SrMg6Ga2 (P4/mmm)

The starting structure is a calculated one from the Alexandria database (agm003483958).

We optimised the atoms and lattice with plane-wave r2SCAN in our DFT code, keeping the symmetry. For comparison we relaxed it with the hybrid HSE06 (our DFT code), PBEsol (our DFT code) and the machine-learned potential PET-OMat-S.

Computing times, on virtual CPUs of a shared AMD EPYC server
Method | k-points | One run
r2SCAN (our DFT code) | 7×7×3 | 44 s on 1 CPU
r2SCAN (VASP) | 7×7×3 | not given
PBEsol (our DFT code) | 7×7×3 | 18 s on 1 CPU
TM (VASP) | 7×7×3 | not given
SCAN (VASP) | 7×7×3 | not given
HSE06 (our DFT code) | 7×7×3 | 39 s on 4 CPUs
PET-OMat-S | n/a | under 1 s on 1 CPU
One run is the wall time to compute the 9-atom cell from scratch, at fixed geometry with those k-points, plus any analysis of its bands, orbitals and charges, which differs between methods.

HSE06 tends to make a metal's bands too wide and its moments too large, so a GGA is often nearer to measurement. The density of states is a broadened average over interpolated bands, and can be 20% or more from the value at the Fermi level itself.

The crystal is tetragonal, P4/mmm (No. 123), with a = 4.548 Å, c = 10.218 Å. Its sites are Mg 1b (0, 0, 1/2), 1d (1/2, 1/2, 1/2), 4i (0, 1/2, 0.2809); Ga 2h (1/2, 1/2, 0.1236); Sr 1a (0, 0, 0).

Property | r2SCAN | HSE06 | PBEsol | PET-OMat-S
Formation energy (eV/atom) | −0.213 | −0.191 | −0.192 | −0.181
Volume per atom (Å³) | 23.48 | 23.83 | 23.17 | 23.82
Bulk modulus (GPa) | n/a | 39 | 41 | 37
Density of states within 0.4 eV of E_F (states/eV per atom) | 0.35 | 0.32 | 0.39 | n/a
Shear modulus (GPa) | n/a | n/a | 25 | 21
Debye temperature from elasticity (K) | n/a | n/a | 333 | 311

It has no band gap in r2SCAN, and the states at the Fermi level are mainly Ga p and Mg p. It has none in HSE06 either.

At 0 K, r2SCAN finds no imaginary vibration at the zone centre.